Relaxed structures: SnC

One point defect at a time was put into SnC: Sn vacancy (site 1 of 3); Sn interstitial. The perfect cell has 36 atoms. Its lattice was held, and the atoms relaxed.

A neutral Sn vacancy (site 1 of 3) in SnC (P63mc), 36-atom cell, spin-polarized, relaxed in PBE:
{"group": "P31m", "cell": {"a": 6.227, "c": 17.625}, "sites": [["C", "1a", 0, 0, 0.041], ["C", "1a", 0, 0, 0.6937], ["C", "2b", "1/3", "2/3", 0.0439], ["C", "2b", "1/3", "2/3", 0.7067], ["C", "3c", 0, 0.3328, 0.2087], ["C", "3c", 0, 0.3347, 0.5404], ["C", "3c", 0, 0.6248, 0.8796], ["C", "3c", 0, 0.6667, 0.3744], ["Sn", "1a", 0, 0, 0.1665], ["Sn", "2b", "1/3", "2/3", 0.1676], ["Sn", "2b", "1/3", "2/3", 0.8306], ["Sn", "3c", 0, 0.3331, 0.3333], ["Sn", "3c", 0, 0.3353, 0.666], ["Sn", "3c", 0, 0.6648, 0.0004], ["Sn", "3c", 0, 0.6676, 0.4994]]}

A neutral Sn interstitial in SnC (P63mc), 36-atom cell, relaxed in PBE:
37
Lattice="0 6.2267 0 -5.3925 -3.1134 0 0 0 17.6253" pbc="T T T"
C -5.329 -1.02 0.594
C -1.71 5.164 0.581
C -3.51 2.086 0.679
Sn -5.291 -1.007 2.749
Sn -1.653 5.111 2.728
Sn -3.452 2.096 2.885
C -3.523 -1.991 3.439
C -1.632 0.935 3.364
C -5.243 1.028 3.547
Sn -1.867 0.459 5.456
Sn -3.934 -2.04 5.607
Sn -4.866 1.129 5.744
C -3.103 2.303 5.733
C -3.39 -0.345 6.668
C -0.303 0.875 6.805
Sn -1.425 2.847 6.9
Sn -3.537 0.049 8.851
Sn -0.016 0.148 8.867
Sn -1.818 3.234 9.404
C -3.665 -1.946 9.738
C -5.293 1.179 9.653
C -1.801 1.063 9.757
Sn -3.601 -1.991 11.902
Sn -5.304 1.131 11.85
Sn -1.768 1.057 11.904
C -5.38 -0.951 12.558
C -3.537 2.151 12.569
C -1.749 5.214 12.559
Sn -5.339 -0.993 14.727
Sn -3.537 2.111 14.724
Sn -1.734 5.213 14.728
C -5.33 -3.076 15.4
C -3.53 0.034 15.404
C -1.745 3.139 15.391
Sn -1.737 3.103 17.541
Sn -3.514 0.019 17.582
Sn -5.302 3.118 17.575
